Relaxed structures: Ta3CN2

A uniaxial stress strained Ta3CN2 along [010]. Positive strain is tensile. Indices refer to the conventional cell of the ordered crystal (Amm2). On the hexagonal axes of the simpler crystal in which C and N aren't told apart, [010] is of the type <10-10>. The atoms and the rest of the lattice relaxed, so that the only stress is the imposed one.

Ta3CN2 (Amm2), +0.75% uniaxial strain along [010], relaxed in PBEsol (Quantum ESPRESSO):
{"group": "Amm2", "cell": {"a": 5.815, "b": 9.063, "c": 5.235}, "sites": [["C", "4e", 0.5, 0.1969, 0.1982], ["N", "2a", 0, 0, 0.6113], ["N", "2b", 0.5, 0, 0.6061], ["N", "4d", 0, 0.1953, 0.1948], ["Ta", "2a", 0, 0, 0.0006], ["Ta", "2b", 0.5, 0, 0.9945], ["Ta", "8f", 0.2529, 0.1668, 0.5004]]}

Ta3CN2 (Amm2), +1.5% uniaxial strain along [010], relaxed in PBEsol (Quantum ESPRESSO):
{"group": "Amm2", "cell": {"a": 5.81, "b": 9.131, "c": 5.22}, "sites": [["C", "4e", 0.5, 0.1969, 0.8026], ["N", "2a", 0, 0, 0.3885], ["N", "2b", 0.5, 0, 0.3937], ["N", "4d", 0, 0.1953, 0.8058], ["Ta", "2a", 0, 0, 0.9984], ["Ta", "2b", 0.5, 0, 0.0042], ["Ta", "8f", 0.2529, 0.1665, 0.4996]]}

Ta3CN2 (Amm2), +2.25% uniaxial strain along [010], relaxed in PBEsol (Quantum ESPRESSO):
{"group": "Amm2", "cell": {"a": 5.804, "b": 9.198, "c": 5.206}, "sites": [["C", "4e", 0.5, 0.1969, 0.8033], ["N", "2a", 0, 0, 0.3883], ["N", "2b", 0.5, 0, 0.3934], ["N", "4d", 0, 0.1952, 0.8063], ["Ta", "2a", 0, 0, 0.9973], ["Ta", "2b", 0.5, 0, 0.0029], ["Ta", "8f", 0.2528, 0.1663, 0.4997]]}

Ta3CN2 (Amm2), +2.25% uniaxial strain along [010], other dimensions held, relaxed in PBEsol (Quantum ESPRESSO):
{"group": "Amm2", "cell": {"a": 5.821, "b": 9.198, "c": 5.25}, "sites": [["C", "4e", 0.5, 0.1965, 0.803], ["N", "2a", 0, 0, 0.3876], ["N", "2b", 0.5, 0, 0.3928], ["N", "4d", 0, 0.1948, 0.8063], ["Ta", "2a", 0, 0, 0.9982], ["Ta", "2b", 0.5, 0, 0.0041], ["Ta", "8f", 0.2529, 0.1666, 0.4997]]}
